Relaxed structures: GaAl2B2As5

In GaAl2B2As5, one Ga atom in 4 was replaced by Sn or Pb. All runs used one cell of 40 atoms, in which the atoms and the lattice relaxed.

GaAl2B2As5 (R3m), relaxed in r2SCAN+rVV10:
{"group": "R3m", "cell": {"a": 3.758, "c": 46.589}, "sites": [["Al", "3a", 0, 0, 0.4002], ["Al", "3a", 0, 0, 0.9943], ["As", "3a", 0, 0, 0.1588], ["As", "3a", 0, 0, 0.3481], ["As", "3a", 0, 0, 0.5502], ["As", "3a", 0, 0, 0.7538], ["As", "3a", 0, 0, 0.9416], ["B", "3a", 0, 0, 0.2031], ["B", "3a", 0, 0, 0.5944], ["Ga", "3a", 0, 0, 0.8055]]}

Sn substituting for Ga in GaAl2B2As5 (R3m), 1 in 4, relaxed in r2SCAN:
{"group": "R3m", "cell": {"a": 7.582, "c": 46.816}, "sites": [["Al", "3a", 0, 0, 0.0068], ["Al", "3a", 0, 0, 0.6], ["Al", "9b", 0.0095, 0.5048, 0.601], ["Al", "9b", 0.1672, 0.3344, 0.3392], ["As", "3a", 0, 0, 0.0591], ["As", "3a", 0, 0, 0.2511], ["As", "3a", 0, 0, 0.4488], ["As", "3a", 0, 0, 0.6519], ["As", "3a", 0, 0, 0.8404], ["As", "9b", 0.0009, 0.5004, 0.2462], ["As", "9b", 0.0013, 0.5006, 0.4494], ["As", "9b", 0.002, 0.501, 0.6528], ["As", "9b", 0.1668, 0.3336, 0.3918], ["As", "9b", 0.175, 0.3499, 0.173], ["B", "3a", 0, 0, 0.4047], ["B", "3a", 0, 0, 0.796], ["B", "9b", 0.1669, 0.3338, 0.7386], ["B", "9b", 0.1675, 0.3349, 0.1286], ["Ga", "9b", 0.1691, 0.3383, 0.5278], ["Sn", "3a", 0, 0, 0.1959]]}

Sn substituting for Ga in GaAl2B2As5 (R3m), 1 in 4, relaxed in PBEsol:
{"group": "R3m", "cell": {"a": 7.539, "c": 46.831}, "sites": [["Al", "3a", 0, 0, 0.3999], ["Al", "3a", 0, 0, 0.9927], ["Al", "9b", 0.0009, 0.5005, 0.9937], ["Al", "9b", 0.1724, 0.3448, 0.7322], ["As", "3a", 0, 0, 0.1601], ["As", "3a", 0, 0, 0.3481], ["As", "3a", 0, 0, 0.5511], ["As", "3a", 0, 0, 0.7487], ["As", "3a", 0, 0, 0.9404], ["As", "9b", 0.0003, 0.5001, 0.9411], ["As", "9b", 0.0163, 0.5081, 0.1607], ["As", "9b", 0.1672, 0.3343, 0.8839], ["As", "9b", 0.1674, 0.3348, 0.0876], ["As", "9b", 0.1678, 0.3355, 0.6805], ["B", "3a", 0, 0, 0.2043], ["B", "3a", 0, 0, 0.5952], ["B", "9b", 0.0003, 0.5002, 0.205], ["B", "9b", 0.0003, 0.5002, 0.5947], ["Ga", "9b", 0.0051, 0.5026, 0.8058], ["Sn", "3a", 0, 0, 0.8038]]}

Sn substituting for Ga in GaAl2B2As5 (R3m), 1 in 4, relaxed in r2SCAN+rVV10:
{"group": "R3m", "cell": {"a": 7.556, "c": 46.71}, "sites": [["Al", "3a", 0, 0, 0.0069], ["Al", "3a", 0, 0, 0.6], ["Al", "9b", 0.0101, 0.5051, 0.601], ["Al", "9b", 0.1672, 0.3343, 0.3393], ["As", "3a", 0, 0, 0.0592], ["As", "3a", 0, 0, 0.2511], ["As", "3a", 0, 0, 0.4489], ["As", "3a", 0, 0, 0.6519], ["As", "3a", 0, 0, 0.8403], ["As", "9b", 0.001, 0.5005, 0.4495], ["As", "9b", 0.0011, 0.5005, 0.2461], ["As", "9b", 0.002, 0.501, 0.6528], ["As", "9b", 0.1669, 0.3337, 0.3918], ["As", "9b", 0.1748, 0.3495, 0.173], ["B", "3a", 0, 0, 0.4048], ["B", "3a", 0, 0, 0.796], ["B", "9b", 0.1668, 0.3337, 0.7386], ["B", "9b", 0.167, 0.334, 0.1286], ["Ga", "9b", 0.1691, 0.3383, 0.5277], ["Sn", "3a", 0, 0, 0.196]]}

Pb substituting for Ga in GaAl2B2As5 (R3m), 1 in 4, spin-polarized, relaxed in r2SCAN:
{"group": "R3m", "cell": {"a": 7.572, "c": 47.228}, "sites": [["Al", "3a", 0, 0, 0.401], ["Al", "3a", 0, 0, 0.9917], ["Al", "9b", 0.0025, 0.5012, 0.9947], ["Al", "9b", 0.1752, 0.3505, 0.7315], ["As", "3a", 0, 0, 0.1597], ["As", "3a", 0, 0, 0.3492], ["As", "3a", 0, 0, 0.5523], ["As", "3a", 0, 0, 0.7415], ["As", "3a", 0, 0, 0.9404], ["As", "9b", 0.002, 0.501, 0.9423], ["As", "9b", 0.0138, 0.5069, 0.1612], ["As", "9b", 0.1668, 0.3335, 0.088], ["As", "9b", 0.1675, 0.335, 0.8843], ["As", "9b", 0.1702, 0.3403, 0.6799], ["B", "3a", 0, 0, 0.2038], ["B", "3a", 0, 0, 0.5959], ["B", "9b", 0.0011, 0.5006, 0.2049], ["B", "9b", 0.1676, 0.3352, 0.928], ["Ga", "9b", 0.0009, 0.5004, 0.8067], ["Pb", "3a", 0, 0, 0.7998]]}

Pb substituting for Ga in GaAl2B2As5 (R3m), 1 in 4, spin-polarized, relaxed in PBEsol:
{"group": "R3m", "cell": {"a": 7.526, "c": 47.24}, "sites": [["Al", "3a", 0, 0, 0.009], ["Al", "3a", 0, 0, 0.5991], ["Al", "9b", 0.0217, 0.5109, 0.6018], ["Al", "9b", 0.1678, 0.3357, 0.3389], ["As", "3a", 0, 0, 0.0603], ["As", "3a", 0, 0, 0.2596], ["As", "3a", 0, 0, 0.448], ["As", "3a", 0, 0, 0.6507], ["As", "3a", 0, 0, 0.8398], ["As", "9b", 0.0013, 0.5006, 0.2445], ["As", "9b", 0.0016, 0.5008, 0.449], ["As", "9b", 0.008, 0.504, 0.6534], ["As", "9b", 0.1675, 0.3351, 0.3915], ["As", "9b", 0.1719, 0.3438, 0.1718], ["B", "3a", 0, 0, 0.4042], ["B", "3a", 0, 0, 0.7959], ["B", "9b", 0.0001, 0.5001, 0.7948], ["B", "9b", 0.002, 0.501, 0.4053], ["Ga", "9b", 0.1668, 0.3337, 0.5262], ["Pb", "3a", 0, 0, 0.2014]]}

Pb substituting for Ga in GaAl2B2As5 (R3m), 1 in 4, spin-polarized, relaxed in r2SCAN+rVV10:
{"group": "R3m", "cell": {"a": 7.545, "c": 47.137}, "sites": [["Al", "3a", 0, 0, 0.0085], ["Al", "3a", 0, 0, 0.599], ["Al", "9b", 0.0183, 0.5092, 0.6018], ["Al", "9b", 0.1679, 0.3358, 0.3387], ["As", "3a", 0, 0, 0.0598], ["As", "3a", 0, 0, 0.2588], ["As", "3a", 0, 0, 0.4478], ["As", "3a", 0, 0, 0.6507], ["As", "3a", 0, 0, 0.8403], ["As", "9b", 0.0004, 0.5002, 0.2451], ["As", "9b", 0.0016, 0.5008, 0.4491], ["As", "9b", 0.0073, 0.5037, 0.6534], ["As", "9b", 0.1676, 0.3353, 0.3911], ["As", "9b", 0.1731, 0.3461, 0.1721], ["B", "3a", 0, 0, 0.4041], ["B", "3a", 0, 0, 0.7961], ["B", "9b", 0.002, 0.501, 0.4053], ["B", "9b", 0.167, 0.334, 0.1283], ["Ga", "9b", 0.167, 0.334, 0.5266], ["Pb", "3a", 0, 0, 0.2006]]}
